Orthorhombic POCl3 from first principles

The starting structure is a calculated one from the Alexandria database (agm005228789).

Method
VASP relaxed the cell in HSE06+D3, with PBE PAW potentials (O, P, Cl), a 520 eV cutoff, Gaussian smearing of 0.02 eV, 25% exact exchange screened at 0.2 1/Å, and energies, forces and stresses corrected to twice the k-points along each axis by r2SCAN's change. That geometry also served for G0W0@HSE06 (VASP).

Computing times, on virtual CPUs of a shared Intel Xeon server
Method | k-points | One run
HSE06+D3 (VASP) | 2×3×4 | not given
r2SCAN+D3(BJ) (VASP) | 3×4×5 | not given
mBJ (VASP) | 3×4×5 | not given
B3LYP (Quantum ESPRESSO) | 2×2×3 | 8 min on 16 CPUs
G0W0@HSE06 (VASP) | 1×2×2 | not given
evGW@r2SCAN (VASP) | 1×2×2 | not given
G0W0+BSE (VASP) | 2×4×4 | not given
One run is the wall time to compute the 10-atom cell from scratch, at fixed geometry with those k-points, plus any analysis of its bands, orbitals and charges, which differs between methods. Semilocal runs correct the energies, forces and stresses of HSE06+D3 (VASP) for a coarse k-mesh, and a single run's time leaves them out. The time of a method with +BSE in its name includes its semilocal bands and screening, but not the run whose gap it borrows.

A machine-learned potential finds that this structure, once disturbed, distorts and gains at least 9 meV per atom. The G0W0@HSE06 gap is rough, as its basis and k-mesh aren't fully converged. Optical values are for the mean permittivity over polarisations, from direct transitions, broadened by 0.1 eV or more, and lack excitons, local fields and phonons. They have a k-mesh of their own, which can leave them a few per cent off. For HSE06+D3 they come from its own bands, often on a coarser mesh. The onset of absorption is not the band gap. In tests on known crystals, it was typically 23% too low in PBEsol and 8% too low in r2SCAN, but 9% too high with the hybrid HSE06. HSE06+D3 (VASP): In tests on layered crystals, this functional mostly had a layer's own lattice within 1%, but put the layers 2 to 3% too far apart. The HSE06+D3 k-mesh is coarse, which can put its gap about 0.05 eV off.

Properties
Band gap (eV): HSE06+D3 gives 6.44, G0W0@HSE06 gives 8.91
Volume per atom (Å³): HSE06+D3 gives 29.92
Onset of strong absorption (10 per μm), in eV: HSE06+D3 gives 7.55

In HSE06+D3 the gap is indirect; the conduction edge is mainly Cl p and P s. In Quantum ESPRESSO, rev-vdW-DF2 gives a volume per atom of 28.40 Å³ (while in VASP it gives 27.74 Å³). evGW@r2SCAN tends to overestimate gaps. The self-consistent evGW@r2SCAN in the program VASP gives a band gap of 9.63 eV. Rev-vdW-DF2 in the program VASP disagrees on the onset of strong absorption (10 per μm), giving 5.28 eV. r2SCAN+D3(BJ) in the program VASP disagrees on the volume per atom, giving 27.55 Å³. OFR2 in the program VASP has no result, as it failed a test of convergence. Excitons were added by the Bethe-Salpeter equation (G0W0+BSE, in VASP), on PBEsol bands moved rigidly to the gap of G0W0@HSE06. In tests, such excitons' binding energies lay up to 35% above those of published calculations. The ions are held still. In a polar crystal their screening weakens the real binding, at times severalfold if it is well under 1 eV. The equation's k-mesh and limited bands can put its refractive index 5% off, or 10% near the absorption edge. Too narrow a borrowed gap puts the excitons too low by as much, and an index too high. In G0W0+BSE, the lowest direct exciton's binding energy is 3.02 eV, the lowest bright exciton's energy is 7.18 eV, the onset of strong absorption is 7.04 eV and the mean refractive index at 589 nm is 1.53. The binding energy counts from the smallest direct gap, and that exciton is dark or weak.

Stability
At 0 K, rev-vdW-DF2 in the program Quantum ESPRESSO finds almost no stiffness against one strain.

Structure
Orthorhombic, Pmn21 (No. 31), with a = 9.671 Å, b = 5.906 Å, c = 5.238 Å
O 2a (0, 0.034, 0.202)
P 2a (0, 0.206, 0.004)
Cl 2a (0, 0.522, 0.133), 4b (0.162, 0.193, 0.774)